Relaxed structures: Sc2S3

The amount of Ta in Sc2S3 was varied, by putting it in place of one Sc atom (site 2 of 2) in cells of 40 and 20 atoms. In each cell the atoms and the lattice relaxed.

Ta substituting for Sc (site 2 of 2) in Sc2S3 (Fddd), 6.25% Ta, relaxed in r2SCAN:
40
Lattice="-7.3538 -0.0344 0 0.0483 10.3358 0 -0.0241 -5.1679 -11.0291" pbc="T T T"
S -1.951 -5.163 -11.015
Ta -5.527 -2.61 -10.998
S -1.75 -0.022 -11.015
Sc -1.826 2.575 -10.971
S -7.331 -2.631 -9.265
S -3.724 -2.588 -9.265
S -7.28 2.497 -9.251
S -3.727 2.62 -9.251
Sc -7.316 -0.06 -9.173
Sc -3.691 5.177 -9.173
Sc -1.851 -2.593 -7.382
Sc -5.503 2.558 -7.363
S -5.552 0.001 -7.3
S -1.775 -0.047 -7.319
S -5.455 5.115 -7.3
S -1.878 5.198 -7.319
Sc -3.662 -0.016 -5.563
Sc 0.009 5.167 -5.563
S -3.623 -2.595 -5.525
Sc 0 -0.008 -5.469
S -7.287 2.549 -5.516
S -3.72 2.567 -5.516
Sc -3.653 5.159 -5.469
S -0.03 7.746 -5.525
S -5.459 0.015 -3.722
S -1.888 -0.035 -3.717
Sc -5.503 2.558 -3.692
S -5.547 5.101 -3.722
S -1.765 5.186 -3.717
Sc -1.802 7.743 -3.67
Sc -3.68 -0.007 -1.851
Sc -7.326 5.124 -1.851
S -0.013 7.705 -1.779
S -3.592 7.781 -1.779
S -7.255 2.546 -1.741
S -3.751 2.571 -1.741
Sc -5.479 7.726 -0.057
S -5.507 0.066 -0.007
Sc -1.826 2.575 -0.023
S -5.5 5.051 -0.007

Ta substituting for Sc (site 2 of 2) in Sc2S3 (Fddd), 6.25% Ta, relaxed in PBEsol:
40
Lattice="-7.2525 -0.0324 0 0.0455 10.1942 0 -0.0227 -5.0971 -10.8803" pbc="T T T"
S -1.894 -5.092 -10.867
Ta -5.451 -2.573 -10.858
S -1.755 -0.021 -10.867
Sc -1.802 2.54 -10.835
S -7.217 -2.611 -9.119
S -3.684 -2.535 -9.119
Sc -7.22 -0.054 -9.051
S -7.197 2.485 -9.11
S -3.659 2.564 -9.11
Sc -3.636 5.102 -9.051
Sc -1.824 -2.557 -7.282
Sc -5.428 2.524 -7.262
S -5.46 -0.017 -7.22
S -1.768 -0.026 -7.237
S -5.396 5.066 -7.22
S -1.836 5.107 -7.237
S -3.597 -2.559 -5.451
S -0.052 -2.554 -5.451
Sc -3.612 -0.015 -5.479
Sc 0.008 5.096 -5.479
Sc 0.001 -0.007 -5.405
S -7.211 2.515 -5.441
S -3.645 2.533 -5.441
Sc -3.604 5.088 -5.405
S -5.4 -0.003 -3.655
S -1.845 -0.015 -3.65
S -5.456 5.051 -3.655
S -1.758 5.096 -3.65
Sc -5.428 2.524 -3.64
Sc -1.779 7.638 -3.623
Sc -3.626 -0.007 -1.826
Sc 0.023 5.088 -1.826
S 0.001 7.619 -1.772
S -3.559 7.656 -1.772
S -7.176 2.494 -1.735
S -3.68 2.555 -1.735
S -5.453 0.056 -0.008
Sc -1.802 2.54 -0.009
S -5.403 4.993 -0.008
Sc -5.405 7.621 -0.046

Ta substituting for Sc (site 2 of 2) in Sc2S3 (Fddd), 12.5% Ta, relaxed in r2SCAN:
20
Lattice="3.6868 5.1719 0 -3.5917 5.1041 0 3.6392 0.0339 11.0187" pbc="T T T"
Ta 1.843 2.586 0.032
S 1.845 5.089 0.006
S -1.75 5.187 0.006
S 0.057 2.565 1.766
S 0.038 7.711 1.766
Sc 0.048 5.138 1.85
Sc 1.891 7.724 3.627
S -1.734 5.1 3.703
S 1.829 5.176 3.703
Sc 0.048 5.138 5.545
Sc 3.687 5.172 5.467
S 0.122 7.712 5.496
S 3.659 7.736 5.496
S 1.91 5.181 7.318
S 5.463 5.163 7.318
Sc 1.891 7.724 7.337
Sc 3.687 5.172 9.18
S 3.733 2.604 9.276
S 3.641 7.74 9.276
Sc 1.843 2.586 11

Ta substituting for Sc (site 2 of 2) in Sc2S3 (Fddd), 12.5% Ta, relaxed in PBEsol:
20
Lattice="3.6297 5.1006 0 -3.541 5.0371 0 3.5853 0.0317 10.8666" pbc="T T T"
Ta 1.815 2.55 0.019
S 1.844 5.028 0.003
S -1.756 5.11 0.003
S 0.071 2.513 1.765
Sc 0.044 5.069 1.822
S 0.018 7.625 1.765
S -1.729 5.054 3.632
S 1.818 5.084 3.632
Sc 1.859 7.619 3.58
Sc 3.63 5.101 5.404
S 0.09 7.607 5.42
S 3.628 7.631 5.42
Sc 0.044 5.069 5.456
S 1.861 5.091 7.235
S 5.398 5.11 7.235
Sc 1.859 7.619 7.236
S 3.654 2.548 9.127
Sc 3.63 5.101 9.054
S 3.606 7.653 9.127
Sc 1.815 2.55 10.864
